Relaxed structures: CO

Hydrostatic pressure was applied to CO. The atoms and the lattice relaxed at each pressure.

CO (P213), relaxed in r2SCAN+D3(BJ) (our DFT code) (doubtful: two programs disagree under rVV10):
{"group": "P2_13", "cell": {"a": 5.5}, "sites": [["C", "4a", 0.2135, 0.7135, 0.7865], ["O", "4a", 0.1683, 0.1683, 0.1683]]}

CO (P213), relaxed in r2SCAN+D3(BJ)-ATM (our DFT code):
{"group": "P2_13", "cell": {"a": 5.518}, "sites": [["C", "4a", 0.2139, 0.7139, 0.7861], ["O", "4a", 0.1683, 0.1683, 0.1683]]}

CO (P213), at 0.5 GPa, relaxed in rVV10 (our DFT code) (doubtful: two programs disagree under rVV10):
{"group": "P2_13", "cell": {"a": 5.276}, "sites": [["C", "4a", 0.2101, 0.7101, 0.7899], ["O", "4a", 0.1656, 0.1656, 0.1656]]}

CO (P213), at 0.5 GPa, relaxed in r2SCAN+D3(BJ) (our DFT code) (doubtful: two programs disagree under rVV10):
{"group": "P2_13", "cell": {"a": 5.313}, "sites": [["C", "4a", 0.2114, 0.7114, 0.7886], ["O", "4a", 0.1663, 0.1663, 0.1663]]}

CO (P213), at 0.5 GPa, relaxed in vdW-DF3-opt2 (Quantum ESPRESSO):
{"group": "P2_13", "cell": {"a": 5.283}, "sites": [["C", "4a", 0.211, 0.711, 0.789], ["O", "4a", 0.165, 0.165, 0.165]]}

CO (P213), at 0.5 GPa, relaxed in r2SCAN+D3(BJ)-ATM (our DFT code):
{"group": "P2_13", "cell": {"a": 5.324}, "sites": [["C", "4a", 0.2115, 0.7115, 0.7885], ["O", "4a", 0.1664, 0.1664, 0.1664]]}

CO (P213), at 0.5 GPa, relaxed in LDA (CP2K):
{"group": "P2_13", "cell": {"a": 4.938}, "sites": [["C", "4a", 0.2107, 0.7107, 0.7893], ["O", "4a", 0.1567, 0.1567, 0.1567]]}

CO (P213), at 1 GPa, relaxed in rVV10 (our DFT code) (doubtful: two programs disagree under rVV10):
{"group": "P2_13", "cell": {"a": 5.178}, "sites": [["C", "4a", 0.2095, 0.7095, 0.7905], ["O", "4a", 0.1639, 0.1639, 0.1639]]}

CO (P213), at 1 GPa, relaxed in r2SCAN+D3(BJ) (our DFT code) (doubtful: two programs disagree under rVV10):
{"group": "P2_13", "cell": {"a": 5.203}, "sites": [["C", "4a", 0.2101, 0.7101, 0.7899], ["O", "4a", 0.165, 0.165, 0.165]]}

CO (P213), at 1 GPa, relaxed in vdW-DF3-opt2 (Quantum ESPRESSO):
{"group": "P2_13", "cell": {"a": 5.182}, "sites": [["C", "4a", 0.2098, 0.7098, 0.7902], ["O", "4a", 0.1638, 0.1638, 0.1638]]}

CO (P213), at 1 GPa, relaxed in r2SCAN+D3(BJ)-ATM (our DFT code):
{"group": "P2_13", "cell": {"a": 5.212}, "sites": [["C", "4a", 0.2102, 0.7102, 0.7898], ["O", "4a", 0.165, 0.165, 0.165]]}

CO (P213), at 1 GPa, relaxed in LDA (CP2K):
{"group": "P2_13", "cell": {"a": 4.886}, "sites": [["C", "4a", 0.2098, 0.7098, 0.7902], ["O", "4a", 0.1562, 0.1562, 0.1562]]}

CO (P213), at 1.5 GPa, relaxed in rVV10 (our DFT code) (doubtful: two programs disagree under rVV10):
{"group": "P2_13", "cell": {"a": 5.106}, "sites": [["C", "4a", 0.2087, 0.7087, 0.7913], ["O", "4a", 0.1628, 0.1628, 0.1628]]}

CO (P213), at 1.5 GPa, relaxed in r2SCAN+D3(BJ) (our DFT code) (doubtful: two programs disagree under rVV10):
{"group": "P2_13", "cell": {"a": 5.123}, "sites": [["C", "4a", 0.2092, 0.7092, 0.7908], ["O", "4a", 0.1639, 0.1639, 0.1639]]}

CO (P213), at 1.5 GPa, relaxed in LDA (Quantum ESPRESSO):
{"group": "P2_13", "cell": {"a": 4.92}, "sites": [["C", "4a", 0.2093, 0.7093, 0.7907], ["O", "4a", 0.1577, 0.1577, 0.1577]]}

CO (P213), at 1.5 GPa, relaxed in vdW-DF3-opt2 (Quantum ESPRESSO):
{"group": "P2_13", "cell": {"a": 5.106}, "sites": [["C", "4a", 0.2089, 0.7089, 0.7911], ["O", "4a", 0.1628, 0.1628, 0.1628]]}

CO (P213), at 1.5 GPa, relaxed in r2SCAN+D3(BJ)-ATM (our DFT code):
{"group": "P2_13", "cell": {"a": 5.131}, "sites": [["C", "4a", 0.2093, 0.7093, 0.7907], ["O", "4a", 0.164, 0.164, 0.164]]}
